Relaxed structures: Pt5InBi

In Pt5InBi, one Bi atom in 4 was replaced by Cd, Sn or Sb. All runs used one cell of 28 atoms, in which the atoms and the lattice relaxed.

Pt5InBi (P4/mmm), relaxed in r2SCAN+SOC:
{"group": "P4/mmm", "cell": {"a": 4.014, "c": 7.891}, "sites": [["Bi", "1b", 0, 0, 0.5], ["In", "1c", 0.5, 0.5, 0], ["Pt", "1a", 0, 0, 0], ["Pt", "4i", 0, 0.5, 0.2516]]}

Pt5InBi (P4/mmm), relaxed in HSE06:
{"group": "P4/mmm", "cell": {"a": 4.034, "c": 7.731}, "sites": [["Bi", "1b", 0, 0, 0.5], ["In", "1c", 0.5, 0.5, 0], ["Pt", "1a", 0, 0, 0], ["Pt", "4i", 0, 0.5, 0.2555]]}

Cd substituting for Bi in Pt5InBi (P4/mmm), 1 in 4, relaxed in r2SCAN:
{"group": "I4/mmm", "cell": {"a": 7.985, "c": 15.848}, "sites": [["Bi", "2b", 0, 0, 0.5], ["Bi", "4c", 0, 0.5, 0], ["Cd", "2a", 0, 0, 0], ["In", "8f", 0.25, 0.25, 0.25], ["Pt", "4d", 0, 0.5, 0.25], ["Pt", "4e", 0, 0, 0.2502], ["Pt", "16n", 0, 0.2469, 0.1238], ["Pt", "16n", 0, 0.2506, 0.3765]]}

Cd substituting for Bi in Pt5InBi (P4/mmm), 1 in 4, relaxed in PBEsol:
{"group": "I4/mmm", "cell": {"a": 7.929, "c": 15.815}, "sites": [["Bi", "2b", 0, 0, 0.5], ["Bi", "4c", 0, 0.5, 0], ["Cd", "2a", 0, 0, 0], ["In", "8f", 0.25, 0.25, 0.25], ["Pt", "4d", 0, 0.5, 0.25], ["Pt", "4e", 0, 0, 0.2502], ["Pt", "16n", 0, 0.247, 0.1238], ["Pt", "16n", 0, 0.2506, 0.3762]]}

Cd substituting for Bi in Pt5InBi (P4/mmm), 1 in 4, relaxed in r2SCAN+SOC:
{"group": "I4/mmm", "cell": {"a": 7.973, "c": 15.881}, "sites": [["Bi", "2b", 0, 0, 0.5], ["Bi", "4c", 0, 0.5, 0], ["Cd", "2a", 0, 0, 0], ["In", "8f", 0.25, 0.25, 0.25], ["Pt", "4d", 0, 0.5, 0.25], ["Pt", "4e", 0, 0, 0.2499], ["Pt", "16n", 0, 0.2468, 0.124], ["Pt", "16n", 0, 0.2505, 0.376]]}

Cd substituting for Bi in Pt5InBi (P4/mmm), 1 in 4, relaxed in HSE06:
{"group": "I4/mmm", "cell": {"a": 7.998, "c": 15.647}, "sites": [["Bi", "2b", 0, 0, 0.5], ["Bi", "4c", 0, 0.5, 0], ["Cd", "2a", 0, 0, 0], ["In", "8f", 0.25, 0.25, 0.25], ["Pt", "4d", 0, 0.5, 0.25], ["Pt", "4e", 0, 0, 0.25], ["Pt", "16n", 0, 0.2479, 0.1228], ["Pt", "16n", 0, 0.2503, 0.3781]]}

Sn substituting for Bi in Pt5InBi (P4/mmm), 1 in 4, relaxed in r2SCAN:
{"group": "I4/mmm", "cell": {"a": 8.028, "c": 15.644}, "sites": [["Bi", "2b", 0, 0, 0.5], ["Bi", "4c", 0, 0.5, 0], ["In", "8f", 0.25, 0.25, 0.25], ["Pt", "4d", 0, 0.5, 0.25], ["Pt", "4e", 0, 0, 0.2488], ["Pt", "16n", 0, 0.2471, 0.121], ["Pt", "16n", 0, 0.2502, 0.3762], ["Sn", "2a", 0, 0, 0]]}

Sn substituting for Bi in Pt5InBi (P4/mmm), 1 in 4, relaxed in PBEsol:
{"group": "I4/mmm", "cell": {"a": 7.972, "c": 15.621}, "sites": [["Bi", "2b", 0, 0, 0.5], ["Bi", "4c", 0, 0.5, 0], ["In", "8f", 0.25, 0.25, 0.25], ["Pt", "4d", 0, 0.5, 0.25], ["Pt", "4e", 0, 0, 0.2489], ["Pt", "16n", 0, 0.2474, 0.1213], ["Pt", "16n", 0, 0.2502, 0.3761], ["Sn", "2a", 0, 0, 0]]}

Sn substituting for Bi in Pt5InBi (P4/mmm), 1 in 4, relaxed in r2SCAN+SOC:
{"group": "I4/mmm", "cell": {"a": 8.014, "c": 15.679}, "sites": [["Bi", "2b", 0, 0, 0.5], ["Bi", "4c", 0, 0.5, 0], ["In", "8f", 0.25, 0.25, 0.25], ["Pt", "4d", 0, 0.5, 0.25], ["Pt", "4e", 0, 0, 0.2487], ["Pt", "16n", 0, 0.2471, 0.1213], ["Pt", "16n", 0, 0.2502, 0.3757], ["Sn", "2a", 0, 0, 0]]}

Sn substituting for Bi in Pt5InBi (P4/mmm), 1 in 4, relaxed in HSE06:
{"group": "I4/mmm", "cell": {"a": 8.029, "c": 15.489}, "sites": [["Bi", "2b", 0, 0, 0.5], ["Bi", "4c", 0, 0.5, 0], ["In", "8f", 0.25, 0.25, 0.25], ["Pt", "4d", 0, 0.5, 0.25], ["Pt", "4e", 0, 0, 0.2489], ["Pt", "16n", 0, 0.2474, 0.1201], ["Pt", "16n", 0, 0.2501, 0.3776], ["Sn", "2a", 0, 0, 0]]}

Sb substituting for Bi in Pt5InBi (P4/mmm), 1 in 4, relaxed in r2SCAN:
{"group": "I4/mmm", "cell": {"a": 8.054, "c": 15.538}, "sites": [["Bi", "2b", 0, 0, 0.5], ["Bi", "4c", 0, 0.5, 0], ["In", "8f", 0.25, 0.25, 0.25], ["Pt", "4d", 0, 0.5, 0.25], ["Pt", "4e", 0, 0, 0.2487], ["Pt", "16n", 0, 0.2473, 0.1202], ["Pt", "16n", 0, 0.2503, 0.3761], ["Sb", "2a", 0, 0, 0]]}

Sb substituting for Bi in Pt5InBi (P4/mmm), 1 in 4, relaxed in PBEsol:
{"group": "I4/mmm", "cell": {"a": 7.992, "c": 15.534}, "sites": [["Bi", "2b", 0, 0, 0.5], ["Bi", "4c", 0, 0.5, 0], ["In", "8f", 0.25, 0.25, 0.25], ["Pt", "4d", 0, 0.5, 0.25], ["Pt", "4e", 0, 0, 0.2487], ["Pt", "16n", 0, 0.2475, 0.1205], ["Pt", "16n", 0, 0.2502, 0.3759], ["Sb", "2a", 0, 0, 0]]}

Sb substituting for Bi in Pt5InBi (P4/mmm), 1 in 4, relaxed in r2SCAN+SOC:
{"group": "I4/mmm", "cell": {"a": 8.036, "c": 15.59}, "sites": [["Bi", "2b", 0, 0, 0.5], ["Bi", "4c", 0, 0.5, 0], ["In", "8f", 0.25, 0.25, 0.25], ["Pt", "4d", 0, 0.5, 0.25], ["Pt", "4e", 0, 0, 0.2486], ["Pt", "16n", 0, 0.2473, 0.1206], ["Pt", "16n", 0, 0.2503, 0.3756], ["Sb", "2a", 0, 0, 0]]}

Sb substituting for Bi in Pt5InBi (P4/mmm), 1 in 4, relaxed in HSE06:
{"group": "I4/mmm", "cell": {"a": 8.071, "c": 15.321}, "sites": [["Bi", "2b", 0, 0, 0.5], ["Bi", "4c", 0, 0.5, 0], ["In", "8f", 0.25, 0.25, 0.25], ["Pt", "4d", 0, 0.5, 0.25], ["Pt", "4e", 0, 0, 0.2489], ["Pt", "16n", 0, 0.2472, 0.119], ["Pt", "16n", 0, 0.2503, 0.3775], ["Sb", "2a", 0, 0, 0]]}
